Relaxed structures: TaIrSi

Films of TaIrSi with (010) faces were cut to different thicknesses. Each has the bulk's composition, and bare surfaces. The in-plane lattice was held at the bulk's, and all atoms relaxed.

TaIrSi (Pnma), relaxed in PBE (GPAW):
{"group": "Pnma", "cell": {"a": 6.426, "b": 3.811, "c": 7.327}, "sites": [["Ir", "4c", 0.1452, 0.75, 0.0647], ["Si", "4c", 0.2328, 0.25, 0.8757], ["Ta", "4c", 0.0245, 0.75, 0.6722]]}

The (010) surface of TaIrSi (Pnma), 3.8 Å film, relaxed in PBE (GPAW):
12
Lattice="7.3271 0 0 0 6.4266 0 0 0 14.9027" pbc="T T F"
Si 2.807 1.761 6.103
Si 0.857 4.974 6.103
Ir 0.426 1.044 6.669
Ir 3.238 4.258 6.669
Ta 4.955 0.175 6.91
Ta 6.036 3.389 6.91
Ta 1.291 3.038 7.993
Ta 2.372 6.251 7.993
Ir 4.09 2.169 8.234
Ir 6.901 5.382 8.234
Si 6.47 1.452 8.799
Si 4.52 4.666 8.799

The (010) surface of TaIrSi (Pnma), 5.7 Å film, relaxed in PBE (GPAW):
18
Lattice="7.3271 0 0 0 6.4266 0 0 0 16.8054" pbc="T T F"
Si 2.696 1.757 6.327
Si 0.967 4.97 6.327
Ir 0.399 0.979 6.518
Ir 3.264 4.193 6.518
Ta 4.714 0.111 6.725
Ta 6.276 3.324 6.725
Si 6.483 1.385 8.403
Ir 4.201 2.213 8.403
Ta 1.37 3.159 8.403
Si 4.507 4.598 8.403
Ir 6.79 5.427 8.403
Ta 2.293 6.372 8.403
Ta 4.714 0.111 10.081
Ta 6.276 3.324 10.081
Ir 0.399 0.979 10.287
Ir 3.264 4.193 10.287
Si 2.696 1.757 10.478
Si 0.967 4.97 10.478

The (010) surface of TaIrSi (Pnma), 7.6 Å film, relaxed in PBE (GPAW):
24
Lattice="7.3271 0 0 0 6.4266 0 0 0 18.7081" pbc="T T F"
Si 2.643 1.758 6.297
Si 1.021 4.971 6.297
Ir 0.325 0.939 6.546
Ir 3.339 4.152 6.546
Ta 4.784 0.156 6.728
Ta 6.207 3.369 6.728
Ta 1.286 3.077 8.29
Ta 2.377 6.291 8.29
Ir 4.196 2.239 8.365
Ir 6.795 5.452 8.365
Si 6.456 1.46 8.503
Si 4.534 4.673 8.503
Si 2.793 1.754 10.205
Si 0.871 4.967 10.205
Ir 0.532 0.974 10.343
Ir 3.131 4.188 10.343
Ta 4.95 0.136 10.418
Ta 6.041 3.349 10.418
Ta 1.12 3.058 11.981
Ta 2.543 6.271 11.981
Ir 3.989 2.274 12.162
Ir 7.002 5.488 12.162
Si 6.306 1.455 12.411
Si 4.684 4.668 12.411
